V2CrTa3C6 (C2/m)

The starting structure is that of VTaC2 (R-3m), with 1/3 of the V replaced by Cr in one ordered arrangement.

Method
Structure relaxed by PBEsol in the program VASP. Relaxed separately: the machine-learned potential PET-OMat-S.

Computing times, on virtual CPUs of a shared server
Method | k-points | One run
PBEsol (VASP) | 11×11×4 | 4 min on 16 CPUs
PET-OMat-S | n/a | under 1 s on 1 CPU
One run is the wall time to compute the 12-atom cell from scratch, at fixed geometry with those k-points, plus any analysis of its bands, orbitals and charges, which differs between methods.

The density of states is a broadened average over interpolated bands, and can be 20% or more from the value at the Fermi level itself. The formation energy's elemental references include diamond-cubic C. The spins were started parallel, and another order may lie lower. The k-mesh alone can make changes of about 3% in the density of states, so its trend here is hardly resolved.

Structure
The crystal is monoclinic (C2/m). Its primitive cell in POSCAR format:
V2CrTa3C6
1.0
2.0534 -1.5309 4.5066
2.0534 1.5309 4.5066
-8.5707 0 0.0001
C V Cr Ta
6 2 1 3
Direct
0.8414 0.8414 0.9158
0.4938 0.4938 0.7526
0.5062 0.5062 0.2474
0.1586 0.1586 0.0842
0.1726 0.1726 0.5823
0.8274 0.8274 0.4177
0.8319 0.8319 0.6646
0.1681 0.1681 0.3354
0.5 0.5 0
0.1665 0.1665 0.8339
0.8335 0.8335 0.1661
0.5 0.5 0.5

Stability
At 0 K, PET-OMat-S finds no imaginary vibration in a supercell of 48 atoms.

Properties
Property | Method and value
Formation energy (eV/atom) | PBEsol gives −0.455, PET-OMat-S gives −0.417
Spin moment per atom (μB) | PBEsol gives 0.11
Volume per atom (Å³) | PBEsol gives 9.86, PET-OMat-S gives 10.16
Bulk modulus (GPa) | PET-OMat-S gives 262
Density of states within 0.4 eV of E_F (states/eV per atom) | PBEsol gives 0.47

It has no band gap in PBEsol, and the states at the Fermi level are mainly V d and Cr d.